Relaxed structures: LaAuGe

In LaAuGe, every La atom was replaced by Sc or Lu. Each began in the structure of LaAuGe, and the atoms and the lattice relaxed within its symmetry.

LuAuGe (P63mc), held on the lattice of LaAuGe, relaxed in PBEsol (our DFT code):
{"group": "P6_3mc", "cell": {"a": 4.478, "c": 7.935}, "sites": [["Au", "2b", "1/3", "2/3", 0.2156], ["Ge", "2b", "1/3", "2/3", 0.8034], ["Lu", "2a", 0, 0, 0.0181]]}

LuAuGe (P63mc), held on the lattice of LaAuGe, relaxed in PBE (VASP):
{"group": "P6_3mc", "cell": {"a": 4.54, "c": 8.088}, "sites": [["Au", "2b", "1/3", "2/3", 0.2146], ["Ge", "2b", "1/3", "2/3", 0.8041], ["Lu", "2a", 0, 0, 0.0184]]}

LuAuGe (P63mc), held on the lattice of LaAuGe, relaxed in r2SCAN (our DFT code):
{"group": "P6_3mc", "cell": {"a": 4.486, "c": 8.236}, "sites": [["Au", "2b", "1/3", "2/3", 0.221], ["Ge", "2b", "1/3", "2/3", 0.7952], ["Lu", "2a", 0, 0, 0.0208]]}
